Relaxed structures: Ga2AlAsSb2

In Ga2AlAsSb2, one Ga atom in 8 (next to 4 Sb) was replaced by Zn, Ge or In. All runs used one cell of 24 atoms, in which the atoms and the lattice relaxed.

Ga2AlAsSb2 (P21), relaxed in PBEsol (VASP):
{"group": "P2_1", "cell": {"a": 4.218, "b": 6.953, "c": 11.162, "beta": 100.87}, "sites": [["Al", "2a", 0.1203, 0.5106, 0.2393], ["As", "2a", 0.2265, 0.62, 0.4528], ["Ga", "2a", 0.227, 0.9832, 0.4539], ["Ga", "2a", 0.4442, 0.5052, 0.8885], ["Sb", "2a", 0.1153, 0.1274, 0.2305], ["Sb", "2a", 0.4416, 0.1289, 0.8846]]}

Zn substituting for Ga (next to 4 Sb) in Ga2AlAsSb2 (P21), 1 in 8, relaxed in PBEsol (VASP):
24
Lattice="-4.15 0.0015 6.955 -4.1497 -0.0037 -6.9549 -2.0778 -11.0395 -0.004" pbc="T T T"
Sb -4.104 -2.559 -4.354
As -6.231 -6.069 -4.332
Al -6.196 -8.398 -3.561
Ga -6.227 -1.26 -3.506
Ga -4.16 -5.003 -3.386
Sb -6.21 -8.482 -0.896
As -8.301 -4.979 -0.853
As -4.153 -4.975 -0.856
Sb -6.229 -1.257 -0.892
Sb -2.079 -1.246 -0.927
Ga -8.302 -9.805 -0.031
Ga -4.152 -9.844 0.003
Al -8.328 -2.648 -0.045
Al -4.128 -2.646 -0.045
Ga -6.224 -6.03 0.106
Ga -2.079 -6.031 0.099
Sb -8.296 -9.819 2.57
Sb -4.15 -9.796 2.611
As -6.22 -6.051 2.629
Sb -4.2 -2.554 2.601
Al -6.251 -8.386 3.391
Zn -6.227 -1.19 3.469
Ga -4.142 -4.994 3.574
Sb -6.242 -8.481 6.056

Ge substituting for Ga (next to 4 Sb) in Ga2AlAsSb2 (P21), 1 in 8, relaxed in PBEsol (VASP):
24
Lattice="-4.2739 -0.0038 6.9169 -4.2752 -0.0023 -6.9178 -2.1452 -10.9383 0.001" pbc="T T T"
As -6.412 -5.991 -4.27
Sb -4.362 -2.537 -4.35
Al -6.436 -8.335 -3.521
Ga -6.418 -1.177 -3.454
Ga -4.277 -5.005 -3.331
Sb -6.43 -8.418 -0.863
Sb -2.139 -1.266 -0.901
As -8.557 -4.971 -0.82
As -4.276 -4.974 -0.813
Sb -6.419 -1.275 -0.845
Ga -4.28 -9.689 -0.085
Al -8.56 -2.629 -0.108
Al -4.273 -2.624 -0.115
Ga -8.553 -9.711 -0.031
Ga -6.421 -5.955 0.114
Ga -2.137 -5.948 0.125
Sb -4.278 -9.661 2.543
Sb -8.545 -9.643 2.59
As -6.423 -5.992 2.639
Sb -4.195 -2.528 2.559
Al -6.391 -8.33 3.402
Ge -6.413 -1.268 3.353
Ga -4.285 -5.001 3.574
Sb -6.403 -8.415 6.058

In substituting for Ga (next to 4 Sb) in Ga2AlAsSb2 (P21), 1 in 8, relaxed in PBEsol (VASP):
24
Lattice="-4.2427 -0.0043 6.9852 -4.2423 0.0025 -6.9849 -2.1236 -11.0321 0.0054" pbc="T T T"
Sb -4.317 -2.615 -4.402
As -6.377 -6.057 -4.33
Al -6.37 -8.386 -3.562
Ga -6.366 -1.244 -3.523
Ga -4.257 -5.043 -3.372
Sb -6.349 -8.487 -0.893
Sb -6.368 -1.281 -0.893
As -8.488 -5.004 -0.838
As -4.243 -5.006 -0.842
Sb -2.125 -1.257 -0.773
Ga -8.486 -9.787 -0.09
Al -8.486 -2.657 -0.074
Al -4.248 -2.657 -0.079
Ga -4.243 -9.777 0.015
Ga -6.365 -6.026 0.116
Ga -2.123 -6.033 0.118
Sb -8.477 -9.628 2.523
Sb -4.245 -9.765 2.636
Sb -4.172 -2.61 2.578
As -6.353 -6.021 2.653
Al -6.352 -8.36 3.418
In -6.365 -1.195 3.46
Ga -4.231 -5.027 3.618
Sb -6.38 -8.491 6.088
